Relaxed structures: W2Re

Films of W2Re with (001) faces were cut to different thicknesses. Each has the bulk's composition, and bare surfaces. Indices refer to the conventional cell of the ordered crystal (Fmmm). On the cubic axes of the simpler crystal in which W and Re aren't told apart, (001) is of the type {110}. The in-plane lattice was held at the bulk's, and all atoms relaxed.

W2Re (Fmmm), relaxed in PBE (CP2K):
{"group": "Fmmm", "cell": {"a": 3.147, "b": 4.467, "c": 13.36}, "sites": [["Re", "4a", 0, 0, 0], ["W", "8i", 0, 0, 0.3343]]}

The (001) surface of W2Re (Fmmm), 6.6 Å film, relaxed in PBEsol (VASP):
3
Lattice="2.7147 -0.0001 0 -0.9146 2.556 0 0 0 17.4004" pbc="T T F"
W 0 0 6.571
Re 0.9 1.278 8.7
W 0 0 10.829

The (001) surface of W2Re (Fmmm), 6.6 Å film, relaxed in PBE (CP2K):
3
Lattice="2.7322 0.0006 0 -0.9199 2.5727 0 0 0 17.4004" pbc="T T F"
W 0 0 6.559
Re 0.906 1.287 8.7
W 0 0 10.841

The (001) surface of W2Re (Fmmm), 13.3 Å film, relaxed in PBEsol (VASP):
6
Lattice="2.7147 -0.0001 0 -0.9146 2.556 0 0 0 24.04" pbc="T T F"
W 0 0 6.561
Re 0.9 1.278 8.682
W 0 0 10.899
W 0.9 1.278 13.141
Re 0 0 15.358
W 0.9 1.278 17.479

The (001) surface of W2Re (Fmmm), 13.3 Å film, relaxed in PBE (CP2K):
6
Lattice="2.7322 0.0006 0 -0.9199 2.5727 0 0 0 24.04" pbc="T T F"
W 0 0 6.531
Re 0.906 1.287 8.661
W 0 0 10.892
W 0.906 1.287 13.148
Re 0 0 15.379
W 0.906 1.287 17.509

The (001) surface of W2Re (Fmmm), 19.9 Å film, relaxed in PBEsol (VASP):
9
Lattice="2.7147 -0.0001 0 -0.9146 2.556 0 0 0 30.6795" pbc="T T F"
W 0 0 6.565
Re 0.9 1.278 8.682
W 0 0 10.897
W 0.9 1.278 13.139
Re 0 0 15.34
W 0.9 1.278 17.54
W 0 0 19.783
Re 0.9 1.278 21.998
W 0 0 24.114

The (001) surface of W2Re (Fmmm), 19.9 Å film, relaxed in PBE (CP2K):
9
Lattice="2.7322 0.0006 0 -0.9199 2.5727 0 0 0 30.6795" pbc="T T F"
W 0 0 6.512
Re 0.906 1.287 8.64
W 0 0 10.87
W 0.906 1.287 13.126
Re 0 0 15.34
W 0.906 1.287 17.553
W 0 0 19.81
Re 0.906 1.287 22.04
W 0 0 24.168
